Relaxed structures: Nb6C5

In Nb6C5, one Nb atom in 18 (site 2 of 2) was replaced by Cd or Bi. All runs used one cell of 33 atoms, in which the atoms and the lattice relaxed.

Cd substituting for Nb (site 2 of 2) in Nb6C5 (C2/m), 1 in 18, relaxed in r2SCAN:
33
Lattice="0.898 -4.7421 5.1584 0.9059 4.7848 5.1964 -7.3782 0.0146 5.2064" pbc="T T T"
Nb 0.072 -2.997 3.929
Nb -0.193 0.064 3.948
Nb 0.009 3.096 3.895
C 0.88 -1.511 5.143
C 0.88 1.598 5.147
C -1.86 -3.142 5.169
C -4.621 -1.547 5.202
C -1.865 0.034 5.176
Nb -3.558 0.024 6.379
Nb -3.769 -3.047 6.466
Nb -0.983 -1.663 6.461
Nb -1.001 1.717 6.467
Nb -3.744 3.134 6.485
Cd -6.249 1.237 6.792
C -0.091 -3.138 7.739
C -5.555 -3.142 7.787
C -2.8 -1.536 7.771
C -2.785 1.623 7.782
C -0.034 3.216 7.772
Nb -1.823 -3.002 9.082
Nb -4.58 -1.65 9.112
Nb -2.01 0.043 9.15
Nb -4.557 1.776 9.114
Nb -1.808 3.11 9.102
Nb -4.788 -4.697 9.156
C -3.657 -3.104 10.313
C 1.751 0.005 10.279
C -0.964 -1.539 10.351
C -3.733 0.044 10.366
Nb 0.05 0.053 11.535
Nb -5.473 0.014 11.562
Nb -5.637 3.069 11.639
C -4.621 -1.467 12.98

Cd substituting for Nb (site 2 of 2) in Nb6C5 (C2/m), 1 in 18, relaxed in PBEsol:
33
Lattice="0.8927 -4.7063 5.1217 0.9002 4.7459 5.1569 -7.3173 0.0133 5.1653" pbc="T T T"
Nb 0.064 -2.987 3.896
Nb -0.177 0.055 3.916
Nb 0.007 3.074 3.866
C -1.845 -3.12 5.131
C 0.876 -1.507 5.114
C -1.847 0.032 5.137
C 0.876 1.583 5.111
C -4.583 -1.535 5.161
Nb -3.534 0.022 6.34
Nb -3.731 -3.03 6.414
Nb -0.975 -1.642 6.406
Nb -0.985 1.694 6.416
Nb -3.709 3.111 6.432
Cd -6.206 1.243 6.725
C -5.507 -3.122 7.727
C -0.082 -3.116 7.684
C -2.773 -1.526 7.713
C -2.76 1.607 7.723
C -0.03 3.19 7.714
Nb -1.808 -2.99 9.013
Nb -4.547 -1.63 9.039
Nb -4.525 1.749 9.045
Nb -1.798 3.092 9.032
Nb -4.735 -4.663 9.084
Nb -1.981 0.041 9.077
C -3.626 -3.084 10.238
C 1.744 0.003 10.211
C -0.953 -1.529 10.275
C -3.698 0.042 10.29
Nb -5.428 0.019 11.484
Nb 0.048 0.047 11.46
Nb -5.582 3.052 11.55
C -4.583 -1.463 12.882

Cd substituting for Nb (site 2 of 2) in Nb6C5 (C2/m), 1 in 18, relaxed in HSE06:
33
Lattice="0.8921 -4.7134 5.1266 0.8995 4.7564 5.165 -7.3338 0.0151 5.1757" pbc="T T T"
Nb 0.071 -2.978 3.905
Nb -0.19 0.065 3.924
Nb 0.003 3.076 3.878
C -1.85 -3.123 5.138
C 0.873 -1.504 5.114
C -1.852 0.034 5.147
C 0.873 1.587 5.117
C -4.594 -1.539 5.169
Nb -3.536 0.024 6.34
Nb -3.747 -3.027 6.426
Nb -0.981 -1.656 6.423
Nb -0.996 1.706 6.431
Nb -3.72 3.113 6.443
Cd -6.226 1.258 6.73
C -5.521 -3.124 7.741
C -0.089 -3.12 7.692
C -2.783 -1.527 7.724
C -2.768 1.613 7.735
C -0.034 3.197 7.725
Nb -1.811 -2.985 9.027
Nb -1.798 3.09 9.048
Nb -4.762 -4.669 9.102
Nb -4.551 -1.639 9.054
Nb -1.999 0.042 9.095
Nb -4.531 1.766 9.058
C -3.631 -3.086 10.25
C 1.741 0.003 10.219
C -0.961 -1.532 10.29
C -3.711 0.045 10.303
Nb -5.438 0.019 11.493
Nb 0.048 0.051 11.467
Nb -5.604 3.053 11.568
C -4.593 -1.46 12.903

Bi substituting for Nb (site 2 of 2) in Nb6C5 (C2/m), 1 in 18, relaxed in r2SCAN:
33
Lattice="0.8872 -4.7514 5.1772 0.9182 4.8105 5.2263 -7.4301 0.0027 5.2389" pbc="T T T"
Nb 0.053 -3.005 3.93
Nb -0.001 3.108 3.95
Nb -0.211 0.044 4.008
C -1.885 -3.158 5.187
C -4.653 -1.55 5.239
C 0.885 -1.526 5.171
C -1.886 0.031 5.209
C 0.878 1.6 5.178
Nb -3.561 0.008 6.425
Nb -3.8 -3.068 6.492
Nb -1.027 -1.673 6.487
Nb -1.012 1.722 6.507
Nb -3.719 3.181 6.518
Bi -6.337 1.321 6.805
C -5.6 -3.165 7.827
C -0.155 -3.158 7.8
C -2.823 -1.544 7.813
C -2.799 1.63 7.827
C -0.038 3.233 7.813
Nb -1.858 -3.003 9.131
Nb -4.623 -1.636 9.129
Nb -1.82 3.127 9.146
Nb -2.027 0.055 9.193
Nb -4.557 1.776 9.199
C -3.675 -3.088 10.344
C 1.728 -0.006 10.296
C -0.981 -1.543 10.393
C -3.754 0.052 10.418
Nb -5.501 0.038 11.618
Nb 0.001 0.038 11.584
Nb -5.684 3.055 11.708
C -4.635 -1.433 13.057
Nb -3.908 0.08 14.395

Bi substituting for Nb (site 2 of 2) in Nb6C5 (C2/m), 1 in 18, relaxed in PBEsol:
33
Lattice="0.8809 -4.7145 5.1395 0.9128 4.7714 5.1864 -7.3683 0.0008 5.1974" pbc="T T T"
Nb 0.042 -2.998 3.895
Nb -0.001 3.086 3.916
Nb -0.196 0.034 3.973
C 0.883 -1.526 5.146
C 0.876 1.585 5.138
C -4.614 -1.536 5.199
C -1.868 0.028 5.17
Nb -3.761 -3.048 6.44
Nb -1.015 -1.653 6.431
Nb -3.538 0.011 6.383
Nb -0.995 1.701 6.453
Nb -3.686 3.154 6.466
Bi -6.291 1.319 6.741
C -0.15 -3.137 7.744
C -5.552 -3.142 7.765
C -2.798 -1.534 7.754
C -2.775 1.615 7.767
C -0.035 3.208 7.753
Nb -4.769 -4.692 9.098
Nb -1.844 -2.993 9.062
Nb -4.593 -1.615 9.056
Nb -2 0.051 9.118
Nb -4.527 1.753 9.128
Nb -1.811 3.11 9.076
C 1.72 -0.005 10.226
C -3.646 -3.068 10.268
C -0.97 -1.532 10.315
C -3.718 0.05 10.341
C -0.958 1.635 10.334
Nb -5.455 0.041 11.541
Nb 0.001 0.034 11.508
Nb -5.629 3.039 11.615
C -4.597 -1.426 12.959

Bi substituting for Nb (site 2 of 2) in Nb6C5 (C2/m), 1 in 18, relaxed in HSE06:
33
Lattice="0.8818 -4.722 5.1456 0.913 4.78 5.1936 -7.3844 0.002 5.2062" pbc="T T T"
Nb 0.052 -2.988 3.904
Nb -0.003 3.086 3.929
Nb -0.208 0.044 3.983
C 0.88 -1.522 5.143
C 0.872 1.589 5.146
C -4.624 -1.542 5.205
C -1.873 0.029 5.179
Nb -1.023 -1.666 6.448
Nb -3.54 0.008 6.385
Nb -3.777 -3.048 6.45
Nb -1.007 1.711 6.467
Nb -3.695 3.157 6.475
Bi -6.309 1.333 6.749
C -5.565 -3.147 7.778
C -0.15 -3.141 7.752
C -2.805 -1.537 7.765
C -2.782 1.619 7.779
C -0.037 3.213 7.764
Nb -1.845 -2.985 9.075
Nb -4.593 -1.627 9.071
Nb -2.014 0.051 9.137
Nb -4.53 1.764 9.141
Nb -1.808 3.106 9.09
C 1.721 -0.005 10.236
C -3.652 -3.07 10.282
C -0.976 -1.535 10.331
C -0.962 1.641 10.348
C -3.729 0.051 10.354
Nb -5.464 0.04 11.549
Nb 0.004 0.035 11.512
Nb -5.648 3.037 11.633
C -4.605 -1.428 12.977
Nb -3.886 0.078 14.307
